Relaxed structures: BiRuO3

In BiRuO3, every Bi atom was replaced by Al, Sb or Ir. Each began in the structure of BiRuO3, and the atoms and the lattice relaxed within its symmetry.

BiRuO3 (Pm-3m), spin-polarized, unstable to distortion according to a learned potential, relaxed in r2SCAN (VASP):
{"group": "Pm-3m", "cell": {"a": 3.957}, "sites": [["Bi", "1a", 0, 0, 0], ["O", "3c", 0, 0.5, 0.5], ["Ru", "1b", 0.5, 0.5, 0.5]]}

BiRuO3 (Pm-3m), spin-polarized, unstable to distortion according to a learned potential, relaxed in rev-vdW-DF2 (VASP):
{"group": "Pm-3m", "cell": {"a": 3.955}, "sites": [["Bi", "1a", 0, 0, 0], ["O", "3c", 0, 0.5, 0.5], ["Ru", "1b", 0.5, 0.5, 0.5]]}

BiRuO3 (Pm-3m), spin-polarized, unstable to distortion according to a learned potential, relaxed in BEEF-vdW (VASP):
{"group": "Pm-3m", "cell": {"a": 4.006}, "sites": [["Bi", "1a", 0, 0, 0], ["O", "3c", 0, 0.5, 0.5], ["Ru", "1b", 0.5, 0.5, 0.5]]}

BiRuO3 (Pm-3m), spin-polarized, unstable to distortion according to a learned potential, relaxed in revTPSS (VASP):
{"group": "Pm-3m", "cell": {"a": 3.945}, "sites": [["Bi", "1a", 0, 0, 0], ["O", "3c", 0, 0.5, 0.5], ["Ru", "1b", 0.5, 0.5, 0.5]]}

AlRuO3 (Pm-3m), unstable to distortion according to a learned potential, relaxed in r2SCAN (VASP):
{"group": "Pm-3m", "cell": {"a": 3.86}, "sites": [["Al", "1a", 0, 0, 0], ["O", "3c", 0, 0.5, 0.5], ["Ru", "1b", 0.5, 0.5, 0.5]]}

AlRuO3 (Pm-3m), unstable to distortion according to a learned potential, relaxed in PBEsol (GPAW):
{"group": "Pm-3m", "cell": {"a": 3.829}, "sites": [["Al", "1a", 0, 0, 0], ["O", "3c", 0, 0.5, 0.5], ["Ru", "1b", 0.5, 0.5, 0.5]]}

AlRuO3 (Pm-3m), unstable to distortion according to a learned potential, relaxed in BEEF-vdW (VASP):
{"group": "Pm-3m", "cell": {"a": 3.903}, "sites": [["Al", "1a", 0, 0, 0], ["O", "3c", 0, 0.5, 0.5], ["Ru", "1b", 0.5, 0.5, 0.5]]}

AlRuO3 (Pm-3m), unstable to distortion according to a learned potential, relaxed in revTPSS (VASP):
{"group": "Pm-3m", "cell": {"a": 3.856}, "sites": [["Al", "1a", 0, 0, 0], ["O", "3c", 0, 0.5, 0.5], ["Ru", "1b", 0.5, 0.5, 0.5]]}

SbRuO3 (Pm-3m), spin-polarized, unstable to distortion according to a learned potential, relaxed in PBEsol (GPAW):
{"group": "Pm-3m", "cell": {"a": 3.897}, "sites": [["O", "3c", 0, 0.5, 0.5], ["Ru", "1b", 0.5, 0.5, 0.5], ["Sb", "1a", 0, 0, 0]]}

SbRuO3 (Pm-3m), spin-polarized, unstable to distortion according to a learned potential, relaxed in BEEF-vdW (VASP):
{"group": "Pm-3m", "cell": {"a": 3.979}, "sites": [["O", "3c", 0, 0.5, 0.5], ["Ru", "1b", 0.5, 0.5, 0.5], ["Sb", "1a", 0, 0, 0]]}

SbRuO3 (Pm-3m), spin-polarized, unstable to distortion according to a learned potential, relaxed in revTPSS (VASP):
{"group": "Pm-3m", "cell": {"a": 3.924}, "sites": [["O", "3c", 0, 0.5, 0.5], ["Ru", "1b", 0.5, 0.5, 0.5], ["Sb", "1a", 0, 0, 0]]}

IrRuO3 (Pm-3m), spin-polarized, unstable to distortion according to a learned potential, relaxed in PBEsol (GPAW) (doubtful):
{"group": "Pm-3m", "cell": {"a": 3.81}, "sites": [["Ir", "1a", 0, 0, 0], ["O", "3c", 0, 0.5, 0.5], ["Ru", "1b", 0.5, 0.5, 0.5]]}

IrRuO3 (Pm-3m), spin-polarized, unstable to distortion according to a learned potential, relaxed in rev-vdW-DF2 (VASP) (doubtful):
{"group": "Pm-3m", "cell": {"a": 3.837}, "sites": [["Ir", "1a", 0, 0, 0], ["O", "3c", 0, 0.5, 0.5], ["Ru", "1b", 0.5, 0.5, 0.5]]}

IrRuO3 (Pm-3m), spin-polarized, unstable to distortion according to a learned potential, relaxed in BEEF-vdW (VASP) (doubtful):
{"group": "Pm-3m", "cell": {"a": 3.899}, "sites": [["Ir", "1a", 0, 0, 0], ["O", "3c", 0, 0.5, 0.5], ["Ru", "1b", 0.5, 0.5, 0.5]]}

IrRuO3 (Pm-3m), spin-polarized, unstable to distortion according to a learned potential, relaxed in revTPSS (VASP) (doubtful):
{"group": "Pm-3m", "cell": {"a": 3.841}, "sites": [["Ir", "1a", 0, 0, 0], ["O", "3c", 0, 0.5, 0.5], ["Ru", "1b", 0.5, 0.5, 0.5]]}
